Trigonal CdMnTe2 from first principles

The starting structure is that of MnTe (P6_3/mmc), with 1/2 of the Mn replaced by Cd in one ordered arrangement.

Quantum ESPRESSO relaxed the cell in LDA, with GBRV 1.5 ultrasoft LDA pseudopotentials, cutoffs of 45 Ry for the orbitals and 360 Ry for the density, and Gaussian smearing of 0.1 eV. A copy was also relaxed with the machine-learned potential MACE-MPA-0.

Computing times, on virtual CPUs of a shared server
Method | k-points | One run
LDA (Quantum ESPRESSO) | 11×11×6 | 92 s on 8 CPUs
MACE-MPA-0 | n/a | under 1 s on 1 CPU
One run is the wall time to compute the 4-atom cell from scratch, at fixed geometry with those k-points, plus any analysis of its bands, orbitals and charges, which differs between methods.

The density of states is a broadened average over interpolated bands, and can be 20% or more from the value at the Fermi level itself. The formation energy's elemental references include antiferromagnetic fcc Mn. The Fermi velocity is from interpolated bands, which at times puts it 10 to 20% too low. The spins were started parallel, and another order may lie lower.

Property | LDA | MACE-MPA-0
Formation energy (eV/atom) | 0.042 | −0.217
Spin moment per atom (μB) | 1.06 | n/a
Volume per atom (Å³) | 23.88 | 27.11
Bulk modulus (GPa) | n/a | 48
Density of states at E_F (states/eV per atom) | 0.68 | n/a
Highest phonon at Γ (cm⁻¹) | n/a | 136
Mean Fermi velocity (10⁵ m/s) | 3.7 | n/a

It has no band gap in LDA, and the states at the Fermi level are mainly Mn d and Te p.

A sample of this composition has been made, with a cell that fits F-43m (Soares, 2023).

At 0 K, LDA in the program GPAW finds no imaginary vibration at the zone centre. In LDA it is unstable against its elements.

data_CdMnTe2
_symmetry_space_group_name_H-M 'P-3m1'
_symmetry_Int_Tables_number 164
_cell_length_a 4.06
_cell_length_b 4.06
_cell_length_c 6.691
_cell_angle_alpha 90
_cell_angle_beta 90
_cell_angle_gamma 120
loop_
_atom_site_label
_atom_site_fract_x
_atom_site_fract_y
_atom_site_fract_z
Mn1 0 0 0
Cd1 0 0 0.5
Te1 0.3333 0.6667 0.223